Relaxed structures: Pt2Ni2GeSi3

A uniaxial stress strained Pt2Ni2GeSi3 along [010]. Positive strain is tensile. Indices refer to the conventional cell of the ordered crystal (Pm). The atoms and the rest of the lattice relaxed, so that the only stress is the imposed one.

Pt2Ni2GeSi3 (Pm), +0.5% uniaxial strain along [010], relaxed in PBEsol:
{"group": "Pm", "cell": {"a": 5.375, "b": 3.492, "c": 5.834, "beta": 90.32}, "sites": [["Ge", "1a", 0.6735, 0, 0.9363], ["Ni", "1a", 0.0095, 0, 0.2024], ["Ni", "1a", 0.5014, 0, 0.3051], ["Pt", "1b", 0.0075, 0.5, 0.8143], ["Pt", "1b", 0.4986, 0.5, 0.668], ["Si", "1a", 0.1783, 0, 0.565], ["Si", "1b", 0.3097, 0.5, 0.1135], ["Si", "1b", 0.8216, 0.5, 0.3952]]}

Pt2Ni2GeSi3 (Pm), +1% uniaxial strain along [010], relaxed in PBEsol:
{"group": "Pm", "cell": {"a": 5.367, "b": 3.51, "c": 5.821, "beta": 90.32}, "sites": [["Ge", "1a", 0.6734, 0, 0.9353], ["Ni", "1a", 0.0095, 0, 0.2024], ["Ni", "1a", 0.5015, 0, 0.3052], ["Pt", "1b", 0.0074, 0.5, 0.8145], ["Pt", "1b", 0.4986, 0.5, 0.6679], ["Si", "1a", 0.1782, 0, 0.5659], ["Si", "1b", 0.3097, 0.5, 0.1145], ["Si", "1b", 0.8218, 0.5, 0.3943]]}

Pt2Ni2GeSi3 (Pm), +1.5% uniaxial strain along [010], relaxed in PBEsol:
{"group": "Pm", "cell": {"a": 5.359, "b": 3.527, "c": 5.809, "beta": 90.32}, "sites": [["Ge", "1a", 0.6732, 0, 0.9344], ["Ni", "1a", 0.0095, 0, 0.2024], ["Ni", "1a", 0.5015, 0, 0.3052], ["Pt", "1b", 0.0073, 0.5, 0.8146], ["Pt", "1b", 0.4986, 0.5, 0.6677], ["Si", "1a", 0.1781, 0, 0.5668], ["Si", "1b", 0.3097, 0.5, 0.1155], ["Si", "1b", 0.8221, 0.5, 0.3934]]}

Pt2Ni2GeSi3 (Pm), +1.5% uniaxial strain along [010], other dimensions held, relaxed in PBEsol:
{"group": "Pm", "cell": {"a": 5.383, "b": 3.527, "c": 5.848, "beta": 90.33}, "sites": [["Ge", "1a", 0.6741, 0, 0.9348], ["Ni", "1a", 0.0088, 0, 0.2035], ["Ni", "1a", 0.5006, 0, 0.3043], ["Pt", "1b", 0.0082, 0.5, 0.8139], ["Pt", "1b", 0.4993, 0.5, 0.6678], ["Si", "1a", 0.1792, 0, 0.5664], ["Si", "1b", 0.3085, 0.5, 0.1146], ["Si", "1b", 0.8213, 0.5, 0.3946]]}
